Relaxed structures: GaSb

Superlattices of GaSb and GaAs were built with (110) interfaces. Each has n planes of Sb and then n of As, and n was varied. Each stands free: its atoms and lattice relaxed, so the two kinds of layer share one in-plane lattice. The two pure crystals are given unstrained, in the same structure.

Ga2SbAs (P-4m2), 1 + 1 superlattice, relaxed in PBEsol (VASP):
{"group": "P-4m2", "cell": {"a": 4.167, "c": 5.889}, "sites": [["As", "1d", 0, 0, 0.5], ["Ga", "2g", 0, 0.5, 0.2674], ["Sb", "1b", 0.5, 0.5, 0]]}

Ga2SbAs (Pmn21), 2 + 2 superlattice, relaxed in PBEsol (VASP):
{"group": "Pmn2_1", "cell": {"a": 4.165, "b": 8.354, "c": 5.867}, "sites": [["As", "2a", 0, 0.1158, 0.7507], ["Ga", "2a", 0, 0.3603, 0.982], ["Ga", "2a", 0, 0.8871, 0.0164], ["Sb", "2a", 0, 0.6311, 0.7508]]}

Ga2SbAs (Pmm2), 3 + 3 superlattice, relaxed in PBEsol (VASP):
{"group": "Pmm2", "cell": {"a": 4.165, "b": 12.551, "c": 5.861}, "sites": [["As", "1b", 0, 0.5, 0.2463], ["As", "2h", 0.5, 0.3449, 0.7482], ["Ga", "1a", 0, 0, 0.0168], ["Ga", "1d", 0.5, 0.5, 0.485], ["Ga", "2g", 0, 0.3466, 0.9843], ["Ga", "2h", 0.5, 0.1809, 0.5178], ["Sb", "1c", 0.5, 0, 0.7505], ["Sb", "2g", 0, 0.1775, 0.2504]]}

Ga2SbAs (Pmn21), 4 + 4 superlattice, relaxed in PBEsol (VASP):
{"group": "Pmn2_1", "cell": {"a": 4.166, "b": 16.723, "c": 5.864}, "sites": [["As", "2a", 0, 0.1751, 0.7511], ["As", "2a", 0, 0.9422, 0.7543], ["Ga", "2a", 0, 0.0593, 0.0137], ["Ga", "2a", 0, 0.2971, 0.9834], ["Ga", "2a", 0, 0.5647, 0.9842], ["Ga", "2a", 0, 0.8264, 0.0151], ["Sb", "2a", 0, 0.4315, 0.7482], ["Sb", "2a", 0, 0.6986, 0.75]]}
